CuCrMnO4 (Imma)

The starting structure is that of Mn2CrO4 (C2/c), with the Mn on one of its sites replaced by Cu.

VASP relaxed the atoms and the lattice in PBE+U, with PBE PAW potentials (O, Cr_pv, Mn_pv, Cu), a 520 eV cutoff, Gaussian smearing of 0.05 eV, U = 3.7 eV on Cr d, U = 3.9 eV on Mn d and 5×5×5 k-points along the computed cell's own vectors. r2SCAN was run once at that geometry, with no U, from the same starting spins. Its potential for Cr has the 3p shell in the core. The spins are collinear and spin–orbit coupling is left out, so no moment has an orbital part. An atom's moment is the part within a sphere round it, so the atoms' moments needn't add up to the cell's. In a test, such moments on V to Ni lay typically 0.2 to 0.4 μB from measured ordered moments. In a test, a search of spin orders like the one below ended with antiparallel spins for three in four known antiferromagnets, and with parallel ones for seven in eight ferromagnets.

Computing times, on virtual CPUs of a shared Intel Xeon server
Method | k-points | Work | Runs | Total CPU time
PBE+U (VASP) | 5×5×5 | 1 cell of 14 atoms, relaxed | 4 | 65 min
r2SCAN (VASP) | 5×5×5 | 1 cell of 14 atoms, fixed geometry | 1 | 3.8 h
A total includes any relaxation, mostly from another method's geometry, and further runs for band edges, spin states, other properties or references, whose cells and meshes can differ.

The PBE+U formation energy is against the pure elements, each relaxed by the same method but with no U on Cr or Mn. It includes the fitted corrections of Wang et al. (2021) that the Materials Project uses: −0.687 eV for each O, −1.999 eV for each Cr and −1.668 eV for each Mn. In a test on known compounds, such values lay typically 0.05 eV per atom from measured enthalpies, and over 0.18 in one case of ten. It doesn't show whether the crystal is stable against other compounds.

Property | Method and value
Net spin moment of the 14-atom cell | PBE+U gives 12.00 μB, r2SCAN gives 12.00 μB
Formation energy | PBE+U gives −1.783 eV/atom
Volume | PBE+U gives 11.07 Å³ per atom

In PBE+U the state given has antiparallel spins that don't cancel, and a gap at the computed k-points. Its spins started with sizes of 4 μB on Cr, 5 μB on Mn and 1 μB on Cu. The crystal was first relaxed from a start with parallel spins, and two other patterns of signs were then tried at that geometry. The first state is the one given. The nearest other had antiparallel spins that cancel, and lay 54 meV per atom of Cr, Cu or Mn above it. An order that wasn't tried may lie lower. The relaxation kept the symmetry of the atoms and their starting spins. Any distortions of under 0.02 Å were then averaged out. The crystal started in the space group C2/c and ended in Imma.

The crystal is orthorhombic (Imma). Its 14-atom cell in fractional coordinates:
a, b, c = 6.024, 6.024, 6.03 Å; α, β, γ = 120.03°, 120.03°, 89.71°
O 0.2635 0.7365 0.5219
O 0.2635 0.7365 0.9781
O 0.7365 0.2635 0.4781
O 0.7365 0.2635 0.0219
O 0.2692 0.2858 0.5275
O 0.2858 0.2692 0.0275
O 0.7308 0.7142 0.4725
O 0.7142 0.7308 0.9725
Cr 0.5 0.5 0
Cr 0.5 0.5 0.5
Mn 0.1259 0.8741 0.25
Mn 0.8741 0.1259 0.75
Cu 0 0.5 0.5
Cu 0.5 0 0

Spin moments in μB, in the same order of atoms:
PBE+U: −0.26 −0.26 −0.26 −0.26 −0.15 −0.15 −0.15 −0.15 2.99 2.99 4.41 4.41 −0.77 −0.77
r2SCAN: −0.20 −0.20 −0.20 −0.20 −0.10 −0.10 −0.10 −0.10 2.91 2.91 4.23 4.23 −0.78 −0.78